Relaxed structures: CaYAgS3

In CaYAgS3, one S atom in 18 (next to 4 Ag and 2 Y) was replaced by P, Cl or Se. All runs used one cell of 36 atoms, in which the atoms and the lattice relaxed.

CaYAgS3 (C2/m), relaxed in SOGGA (VASP):
{"group": "C2/m", "cell": {"a": 16.977, "b": 3.819, "c": 7.981, "beta": 103.62}, "sites": [["Ag", "4i", 0.0315, 0, 0.7153], ["Ca", "4i", 0.1296, 0.5, 0.0729], ["S", "2a", 0, 0, 0], ["S", "2d", 0, 0.5, 0.5], ["S", "4i", 0.1708, 0, 0.3528], ["S", "4i", 0.1839, 0, 0.8394], ["Y", "4i", 0.1653, 0.5, 0.592]]}

CaYAgS3 (C2/m), relaxed in r2SCAN+D3(BJ)-ATM (our DFT code):
{"group": "C2/m", "cell": {"a": 17.092, "b": 3.861, "c": 8.159, "beta": 103.93}, "sites": [["Ag", "4i", 0.0252, 0, 0.7147], ["Ca", "4i", 0.131, 0.5, 0.0713], ["S", "2a", 0, 0, 0], ["S", "2d", 0, 0.5, 0.5], ["S", "4i", 0.1707, 0, 0.3534], ["S", "4i", 0.1831, 0, 0.8343], ["Y", "4i", 0.1653, 0.5, 0.5911]]}

CaYAgS3 (C2/m), relaxed in HISS (our DFT code):
{"group": "C2/m", "cell": {"a": 17.122, "b": 3.882, "c": 8.235, "beta": 104.21}, "sites": [["Ag", "4i", 0.021, 0, 0.7135], ["Ca", "4i", 0.1318, 0.5, 0.0706], ["S", "2a", 0, 0, 0], ["S", "2d", 0, 0.5, 0.5], ["S", "4i", 0.1713, 0, 0.3552], ["S", "4i", 0.1823, 0, 0.829], ["Y", "4i", 0.1653, 0.5, 0.5897]]}

P substituting for S (next to 4 Ag and 2 Y) in CaYAgS3 (C2/m), 1 in 18, relaxed in r2SCAN (our DFT code):
36
Lattice="-1.9434 3.8798 7.8801 -8.6651 5.8156 -0.0138 -8.6483 -5.7905 -0.0263" pbc="T T T"
S -8.684 5.764 0.026
Ca -6.5 -3.858 0.517
Ca -6.507 0.012 0.527
Ca -6.506 3.874 0.511
S -12.117 -1.897 1.27
S -3.433 0.004 1.302
S -12.13 1.974 1.274
Ag -9.28 -2.522 2.216
Ag -9.625 2.075 2.242
Ag -9.408 6.253 2.39
S -6.347 -1.924 2.742
S -15.029 0.03 2.729
S -6.402 1.955 2.751
Y -12.321 0.022 3.175
Y -3.69 1.958 3.19
Y -12.313 3.91 3.192
S -9.551 -0.108 3.614
S -9.646 3.921 3.928
P -9.778 7.851 4.254
Y -6.925 0.013 4.624
Y -15.629 1.97 4.628
Y -6.961 3.882 4.631
S -12.865 1.957 5.061
S -4.279 3.908 5.094
S -12.928 5.823 5.071
Ag -9.817 1.575 5.467
Ag -9.766 -1.606 5.598
Ag -9.588 5.812 5.603
S -7.218 1.945 6.509
S -15.786 3.919 6.54
S -7.099 5.805 6.572
Ca -12.762 0.024 7.312
Ca -12.768 3.901 7.304
Ca -12.725 7.763 7.276
S -10.602 2.007 7.806
S -10.608 5.801 7.852

P substituting for S (next to 4 Ag and 2 Y) in CaYAgS3 (C2/m), 1 in 18, relaxed in PBEsol (our DFT code) (doubtful: it relaxed to a cell whose proportions differ from the given one's by over 8%):
36
Lattice="-1.9061 3.8358 7.7269 -8.5799 5.749 -0.0333 -8.5579 -5.7163 -0.0486" pbc="T T T"
S -8.61 5.706 0.019
Ca -6.473 -3.801 0.504
Ca -6.459 0.021 0.506
Ca -6.456 3.838 0.492
S -11.977 -1.855 1.182
S -3.38 0.008 1.232
S -12.021 1.964 1.18
Ag -9.202 -2.504 2.161
Ag -9.638 2.021 2.175
Ag -9.373 6.151 2.368
S -14.869 0.041 2.625
S -6.285 -1.892 2.66
S -6.348 1.94 2.668
Y -12.18 0.038 3.088
Y -3.666 1.945 3.087
Y -12.184 3.872 3.091
S -9.429 -0.134 3.494
S -9.548 3.864 3.838
P -9.737 7.767 4.207
Y -6.837 0.023 4.524
Y -15.491 1.957 4.486
Y -6.881 3.844 4.529
S -12.743 1.949 4.939
S -12.78 5.766 4.941
S -4.225 3.867 4.986
Ag -9.624 1.536 5.334
Ag -9.512 -1.574 5.509
Ag -9.374 5.731 5.498
S -7.14 1.931 6.396
S -15.604 3.881 6.408
S -6.994 5.745 6.462
Ca -12.574 0.037 7.126
Ca -12.609 3.87 7.116
Ca -12.558 7.682 7.084
S -10.482 1.997 7.621
S -10.488 5.748 7.685

P substituting for S (next to 4 Ag and 2 Y) in CaYAgS3 (C2/m), 1 in 18, relaxed in SOGGA (VASP):
36
Lattice="-1.8931 3.8264 7.6906 -8.532 5.7315 -0.0339 -8.515 -5.7062 -0.0502" pbc="T T T"
S -8.566 5.694 0.024
Ca -6.447 -3.793 0.502
Ca -6.421 0.019 0.503
Ca -6.426 3.827 0.485
S -11.91 -1.857 1.168
S -3.362 0.004 1.218
S -11.961 1.952 1.164
Ag -9.18 -2.5 2.152
Ag -9.598 2.01 2.168
Ag -9.31 6.134 2.376
S -6.261 -1.89 2.647
S -14.795 0.035 2.61
S -6.324 1.934 2.654
Y -12.112 0.033 3.071
Y -3.651 1.936 3.065
Y -12.121 3.856 3.07
S -9.372 -0.143 3.469
S -9.496 3.852 3.819
P -9.696 7.748 4.203
Y -6.796 0.022 4.505
Y -15.413 1.948 4.461
Y -6.841 3.834 4.509
S -12.67 1.939 4.913
S -12.699 5.745 4.914
S -4.192 3.855 4.959
Ag -9.569 1.531 5.296
Ag -9.443 -1.569 5.487
Ag -9.311 5.709 5.47
S -7.098 1.924 6.37
S -15.513 3.867 6.383
S -6.948 5.731 6.436
Ca -12.487 7.658 7.044
Ca -12.498 0.03 7.087
Ca -12.533 3.856 7.078
S -10.42 1.983 7.583
S -10.428 5.731 7.65

P substituting for S (next to 4 Ag and 2 Y) in CaYAgS3 (C2/m), 1 in 18, relaxed in r2SCAN+D3(BJ)-ATM (our DFT code):
36
Lattice="-1.9347 3.8643 7.8419 -8.6155 5.792 -0.0109 -8.5969 -5.7643 -0.0245" pbc="T T T"
S -8.635 5.735 0.033
Ca -6.46 -3.842 0.515
Ca -6.466 0.013 0.527
Ca -6.469 3.857 0.508
S -12.048 -1.888 1.256
S -3.41 0.004 1.288
S -12.069 1.968 1.259
Ag -9.216 -2.513 2.214
Ag -9.577 2.088 2.229
Ag -9.355 6.227 2.398
S -6.316 -1.915 2.725
S -14.95 0.032 2.714
S -6.371 1.948 2.734
Y -12.248 0.023 3.157
Y -3.669 1.951 3.171
Y -12.242 3.894 3.176
S -9.484 -0.11 3.564
S -9.596 3.901 3.926
P -9.731 7.831 4.258
Y -6.884 0.014 4.605
Y -15.54 1.965 4.612
Y -6.923 3.866 4.612
S -12.783 1.949 5.043
S -4.25 3.894 5.072
S -12.846 5.8 5.051
Ag -9.783 1.536 5.439
Ag -9.733 -1.554 5.573
Ag -9.514 5.79 5.586
S -7.173 1.938 6.487
S -15.694 3.904 6.519
S -7.047 5.781 6.553
Ca -12.66 7.73 7.239
Ca -12.684 0.025 7.281
Ca -12.696 3.887 7.27
S -10.539 2.001 7.77
S -10.552 5.774 7.816

P substituting for S (next to 4 Ag and 2 Y) in CaYAgS3 (C2/m), 1 in 18, relaxed in HSE06 (our DFT code):
36
Lattice="-1.9451 3.8738 7.9079 -8.6474 5.8001 -0.0044 -8.6479 -5.801 -0.0148" pbc="T T T"
S -8.654 1.904 -0.007
S -8.684 5.744 0.022
Ca -6.521 -3.859 0.53
Ca -6.504 -0.007 0.541
Ca -6.503 3.856 0.528
S -12.115 -1.925 1.3
S -3.46 -0.008 1.313
S -12.118 1.943 1.309
Ag -9.353 -2.432 2.256
Ag -9.625 1.975 2.275
Ag -9.352 6.283 2.349
S -6.353 -1.932 2.77
S -15.008 0.008 2.762
S -6.408 1.94 2.777
Y -12.311 -0.008 3.21
Y -3.707 1.937 3.203
Y -12.305 3.882 3.215
S -9.584 -0.125 3.763
S -9.611 3.961 3.862
P -9.762 7.788 4.237
Y -6.935 0.002 4.646
Y -15.609 1.942 4.658
Y -6.948 3.873 4.65
S -12.856 1.934 5.084
S -4.279 3.885 5.103
S -12.919 5.791 5.096
Ag -9.747 1.83 5.463
Ag -9.607 5.757 5.644
Ag -9.637 -1.771 5.666
S -7.212 1.933 6.53
S -15.751 3.889 6.579
S -7.096 5.794 6.585
Ca -12.759 -0.007 7.343
Ca -12.738 3.865 7.349
Ca -12.712 7.731 7.316
S -10.597 1.963 7.85

Cl substituting for S (next to 4 Ag and 2 Y) in CaYAgS3 (C2/m), 1 in 18, relaxed in r2SCAN (our DFT code):
{"group": "P-1", "cell": {"a": 9.088, "b": 10.312, "c": 10.413, "alpha": 111.78, "beta": 93.49, "gamma": 114.53}, "sites": [["Ag", "2i", 0.2676, 0.4228, 0.4747], ["Ag", "2i", 0.2769, 0.0789, 0.1328], ["Ag", "2i", 0.2806, 0.6981, 0.696], ["Ca", "2i", 0.0691, 0.6556, 0.3825], ["Ca", "2i", 0.0702, 0.3242, 0.0515], ["Ca", "2i", 0.0726, 0.9908, 0.7251], ["Cl", "1d", 0.5, 0, 0], ["S", "1a", 0, 0, 0], ["S", "2i", 0.0043, 0.6736, 0.6818], ["S", "2i", 0.165, 0.2059, 0.5725], ["S", "2i", 0.1672, 0.8728, 0.2384], ["S", "2i", 0.171, 0.5463, 0.9048], ["S", "2i", 0.3527, 0.6205, 0.2811], ["S", "2i", 0.3539, 0.2856, 0.946], ["S", "2i", 0.3542, 0.9546, 0.6155], ["S", "2i", 0.4727, 0.3364, 0.3334], ["Y", "2i", 0.4056, 0.7966, 0.1394], ["Y", "2i", 0.4076, 0.138, 0.4701], ["Y", "2i", 0.4079, 0.4701, 0.8052]]}

Cl substituting for S (next to 4 Ag and 2 Y) in CaYAgS3 (C2/m), 1 in 18, relaxed in PBEsol (our DFT code) (doubtful: it relaxed to a cell whose proportions differ from the given one's by over 8%):
{"group": "P-1", "cell": {"a": 8.897, "b": 10.141, "c": 10.399, "alpha": 111.98, "beta": 94.11, "gamma": 114.18}, "sites": [["Ag", "2i", 0.2588, 0.4107, 0.4776], ["Ag", "2i", 0.2794, 0.0767, 0.1378], ["Ag", "2i", 0.2849, 0.7032, 0.6822], ["Ca", "2i", 0.0693, 0.6533, 0.3758], ["Ca", "2i", 0.0726, 0.3251, 0.0487], ["Ca", "2i", 0.0728, 0.9872, 0.7271], ["Cl", "1d", 0.5, 0, 0], ["S", "1a", 0, 0, 0], ["S", "2i", 0.0043, 0.6706, 0.688], ["S", "2i", 0.1589, 0.2024, 0.5739], ["S", "2i", 0.1636, 0.8734, 0.2392], ["S", "2i", 0.1676, 0.5454, 0.9072], ["S", "2i", 0.3509, 0.9514, 0.612], ["S", "2i", 0.3525, 0.2835, 0.9445], ["S", "2i", 0.353, 0.6198, 0.2789], ["S", "2i", 0.4702, 0.3417, 0.3361], ["Y", "2i", 0.4056, 0.7988, 0.1403], ["Y", "2i", 0.406, 0.4711, 0.8065], ["Y", "2i", 0.4076, 0.1412, 0.4708]]}

Cl substituting for S (next to 4 Ag and 2 Y) in CaYAgS3 (C2/m), 1 in 18, relaxed in SOGGA (VASP):
{"group": "P-1", "cell": {"a": 8.87, "b": 10.111, "c": 10.315, "alpha": 111.83, "beta": 94.08, "gamma": 114.29}, "sites": [["Ag", "2i", 0.2617, 0.4128, 0.4794], ["Ag", "2i", 0.2787, 0.0735, 0.138], ["Ag", "2i", 0.2883, 0.7041, 0.6872], ["Ca", "2i", 0.0698, 0.6532, 0.3813], ["Ca", "2i", 0.0729, 0.9884, 0.7268], ["Ca", "2i", 0.073, 0.3252, 0.0504], ["Cl", "1d", 0.5, 0, 0], ["S", "1a", 0, 0, 0], ["S", "2i", 0.0054, 0.6715, 0.6844], ["S", "2i", 0.1583, 0.2014, 0.5731], ["S", "2i", 0.1622, 0.8713, 0.2392], ["S", "2i", 0.1667, 0.5456, 0.9051], ["S", "2i", 0.3518, 0.952, 0.6135], ["S", "2i", 0.3524, 0.6188, 0.2802], ["S", "2i", 0.3529, 0.2833, 0.9457], ["S", "2i", 0.4674, 0.3411, 0.3345], ["Y", "2i", 0.4045, 0.7976, 0.1401], ["Y", "2i", 0.405, 0.4698, 0.8062], ["Y", "2i", 0.4075, 0.1407, 0.4701]]}

Cl substituting for S (next to 4 Ag and 2 Y) in CaYAgS3 (C2/m), 1 in 18, relaxed in r2SCAN+D3(BJ)-ATM (our DFT code):
{"group": "P-1", "cell": {"a": 9.046, "b": 10.263, "c": 10.351, "alpha": 111.76, "beta": 93.48, "gamma": 114.57}, "sites": [["Ag", "2i", 0.268, 0.4244, 0.4754], ["Ag", "2i", 0.2769, 0.0759, 0.1318], ["Ag", "2i", 0.2826, 0.6992, 0.6997], ["Ca", "2i", 0.0695, 0.6555, 0.3843], ["Ca", "2i", 0.0707, 0.3242, 0.0519], ["Ca", "2i", 0.0725, 0.9911, 0.7251], ["Cl", "1d", 0.5, 0, 0], ["S", "1a", 0, 0, 0], ["S", "2i", 0.0049, 0.6744, 0.6816], ["S", "2i", 0.1639, 0.2052, 0.5722], ["S", "2i", 0.1655, 0.8714, 0.2385], ["S", "2i", 0.17, 0.5463, 0.9041], ["S", "2i", 0.3519, 0.6197, 0.2814], ["S", "2i", 0.3534, 0.285, 0.9463], ["S", "2i", 0.3538, 0.9542, 0.6159], ["S", "2i", 0.4705, 0.336, 0.3326], ["Y", "2i", 0.4051, 0.7964, 0.1395], ["Y", "2i", 0.4074, 0.138, 0.4697], ["Y", "2i", 0.4075, 0.4697, 0.805]]}

Se substituting for S (next to 4 Ag and 2 Y) in CaYAgS3 (C2/m), 1 in 18, relaxed in r2SCAN (our DFT code):
{"group": "P-1", "cell": {"a": 9.068, "b": 10.424, "c": 10.425, "alpha": 112.03, "beta": 114.69, "gamma": 93.5}, "sites": [["Ag", "2i", 0.281, 0.1298, 0.0734], ["Ag", "2i", 0.2819, 0.7791, 0.7231], ["Ag", "2i", 0.2824, 0.4561, 0.4023], ["Ca", "2i", 0.0703, 0.0597, 0.3195], ["Ca", "2i", 0.0721, 0.3938, 0.6558], ["Ca", "2i", 0.0747, 0.7272, 0.9889], ["S", "1a", 0, 0, 0], ["S", "2i", 0.0011, 0.667, 0.668], ["S", "2i", 0.1651, 0.2394, 0.8719], ["S", "2i", 0.1652, 0.9049, 0.5377], ["S", "2i", 0.1671, 0.5714, 0.2064], ["S", "2i", 0.3528, 0.2816, 0.6203], ["S", "2i", 0.3549, 0.9458, 0.2903], ["S", "2i", 0.3553, 0.6129, 0.9578], ["S", "2i", 0.4983, 0.3348, 0.3351], ["Se", "1d", 0.5, 0, 0], ["Y", "2i", 0.4053, 0.1377, 0.7991], ["Y", "2i", 0.4091, 0.4677, 0.1378], ["Y", "2i", 0.4091, 0.8019, 0.4714]]}

Se substituting for S (next to 4 Ag and 2 Y) in CaYAgS3 (C2/m), 1 in 18, relaxed in PBEsol (our DFT code) (doubtful: it relaxed to a cell whose proportions differ from the given one's by over 8%):
{"group": "P-1", "cell": {"a": 8.894, "b": 10.327, "c": 10.328, "alpha": 112.3, "beta": 93.77, "gamma": 114.49}, "sites": [["Ag", "2i", 0.2788, 0.7178, 0.7856], ["Ag", "2i", 0.279, 0.066, 0.1346], ["Ag", "2i", 0.2836, 0.3965, 0.4606], ["Ca", "2i", 0.0729, 0.3194, 0.0612], ["Ca", "2i", 0.0739, 0.6548, 0.3963], ["Ca", "2i", 0.0765, 0.9886, 0.7287], ["S", "1a", 0, 0, 0], ["S", "2i", 0.0002, 0.3324, 0.3334], ["S", "2i", 0.1592, 0.8688, 0.239], ["S", "2i", 0.1593, 0.5343, 0.9041], ["S", "2i", 0.1618, 0.2038, 0.5704], ["S", "2i", 0.3519, 0.6198, 0.2814], ["S", "2i", 0.3544, 0.29, 0.9455], ["S", "2i", 0.3547, 0.9577, 0.6129], ["S", "2i", 0.4995, 0.3339, 0.3337], ["Se", "1d", 0.5, 0, 0], ["Y", "2i", 0.4034, 0.7983, 0.1373], ["Y", "2i", 0.4079, 0.471, 0.8015], ["Y", "2i", 0.408, 0.1374, 0.4675]]}

Se substituting for S (next to 4 Ag and 2 Y) in CaYAgS3 (C2/m), 1 in 18, relaxed in SOGGA (VASP) (doubtful: this method may have relaxed the cell to another structure than the given one):
{"group": "P-1", "cell": {"a": 8.85, "b": 10.258, "c": 10.278, "alpha": 112.04, "beta": 93.88, "gamma": 114.69}, "sites": [["Ag", "2i", 0.2691, 0.4412, 0.4891], ["Ag", "2i", 0.2781, 0.0581, 0.1314], ["Ag", "2i", 0.3013, 0.7125, 0.7532], ["Ca", "2i", 0.0713, 0.3192, 0.0584], ["Ca", "2i", 0.0736, 0.6537, 0.394], ["Ca", "2i", 0.0742, 0.9891, 0.7274], ["S", "1a", 0, 0, 0], ["S", "2i", 0.0105, 0.6745, 0.6755], ["S", "2i", 0.1586, 0.8665, 0.2407], ["S", "2i", 0.163, 0.2064, 0.5683], ["S", "2i", 0.1638, 0.5409, 0.9007], ["S", "2i", 0.351, 0.6194, 0.2814], ["S", "2i", 0.3533, 0.288, 0.9456], ["S", "2i", 0.3539, 0.957, 0.6117], ["S", "2i", 0.459, 0.3358, 0.33], ["Se", "1d", 0.5, 0, 0], ["Y", "2i", 0.404, 0.7991, 0.1373], ["Y", "2i", 0.4077, 0.4689, 0.8031], ["Y", "2i", 0.4097, 0.1409, 0.4661]]}

Se substituting for S (next to 4 Ag and 2 Y) in CaYAgS3 (C2/m), 1 in 18, relaxed in r2SCAN+D3(BJ)-ATM (our DFT code) (doubtful: this method may have relaxed the cell to another structure than the given one):
{"group": "P-1", "cell": {"a": 9.013, "b": 10.358, "c": 10.367, "alpha": 111.91, "beta": 93.6, "gamma": 114.79}, "sites": [["Ag", "2i", 0.2722, 0.4547, 0.4838], ["Ag", "2i", 0.2779, 0.0609, 0.1243], ["Ag", "2i", 0.2998, 0.7182, 0.7462], ["Ca", "2i", 0.0699, 0.32, 0.057], ["Ca", "2i", 0.0699, 0.6551, 0.3909], ["Ca", "2i", 0.0726, 0.9902, 0.7257], ["S", "1a", 0, 0, 0], ["S", "2i", 0.009, 0.6753, 0.6754], ["S", "2i", 0.1627, 0.8683, 0.2408], ["S", "2i", 0.1676, 0.2089, 0.5694], ["S", "2i", 0.1679, 0.542, 0.9025], ["S", "2i", 0.3514, 0.6203, 0.2818], ["S", "2i", 0.3536, 0.2891, 0.945], ["S", "2i", 0.3544, 0.9562, 0.6124], ["S", "2i", 0.4613, 0.3335, 0.3306], ["Se", "1d", 0.5, 0, 0], ["Y", "2i", 0.4056, 0.7994, 0.1372], ["Y", "2i", 0.4081, 0.1391, 0.467], ["Y", "2i", 0.4094, 0.4708, 0.8026]]}

Se substituting for S (next to 4 Ag and 2 Y) in CaYAgS3 (C2/m), 1 in 18, relaxed in HISS (our DFT code):
{"group": "P-1", "cell": {"a": 9.105, "b": 10.406, "c": 10.406, "alpha": 111.83, "beta": 114.91, "gamma": 93.29}, "sites": [["Ag", "2i", 0.282, 0.1254, 0.0763], ["Ag", "2i", 0.2825, 0.7772, 0.7286], ["Ag", "2i", 0.2845, 0.4521, 0.4066], ["Ca", "2i", 0.0694, 0.0584, 0.3201], ["Ca", "2i", 0.0712, 0.3931, 0.6561], ["Ca", "2i", 0.0746, 0.7261, 0.9898], ["S", "1a", 0, 0, 0], ["S", "2i", 0.0007, 0.6667, 0.6679], ["S", "2i", 0.1691, 0.2404, 0.8735], ["S", "2i", 0.1692, 0.9059, 0.5393], ["S", "2i", 0.1713, 0.5723, 0.2084], ["S", "2i", 0.354, 0.2819, 0.6208], ["S", "2i", 0.3562, 0.9459, 0.2911], ["S", "2i", 0.3566, 0.6131, 0.9585], ["S", "2i", 0.4988, 0.3343, 0.3345], ["Se", "1d", 0.5, 0, 0], ["Y", "2i", 0.4064, 0.1383, 0.7993], ["Y", "2i", 0.41, 0.468, 0.138], ["Y", "2i", 0.4102, 0.8023, 0.4719]]}

Se substituting for S (next to 4 Ag and 2 Y) in CaYAgS3 (C2/m), 1 in 18, relaxed in HSE06 (our DFT code):
{"group": "P-1", "cell": {"a": 9.085, "b": 10.421, "c": 10.421, "alpha": 111.97, "beta": 114.8, "gamma": 93.39}, "sites": [["Ag", "2i", 0.281, 0.128, 0.0726], ["Ag", "2i", 0.2815, 0.7795, 0.725], ["Ag", "2i", 0.2838, 0.4555, 0.4038], ["Ca", "2i", 0.0701, 0.0597, 0.3195], ["Ca", "2i", 0.072, 0.3937, 0.656], ["Ca", "2i", 0.0749, 0.7271, 0.9889], ["S", "1a", 0, 0, 0], ["S", "2i", 0.0006, 0.6665, 0.6677], ["S", "2i", 0.167, 0.2403, 0.8724], ["S", "2i", 0.1672, 0.9057, 0.5382], ["S", "2i", 0.1693, 0.5721, 0.2073], ["S", "2i", 0.3535, 0.2816, 0.6207], ["S", "2i", 0.3558, 0.9457, 0.2909], ["S", "2i", 0.3561, 0.6129, 0.9585], ["S", "2i", 0.4984, 0.334, 0.3343], ["Se", "1d", 0.5, 0, 0], ["Y", "2i", 0.4059, 0.1381, 0.7991], ["Y", "2i", 0.4098, 0.468, 0.138], ["Y", "2i", 0.4099, 0.8023, 0.4717]]}
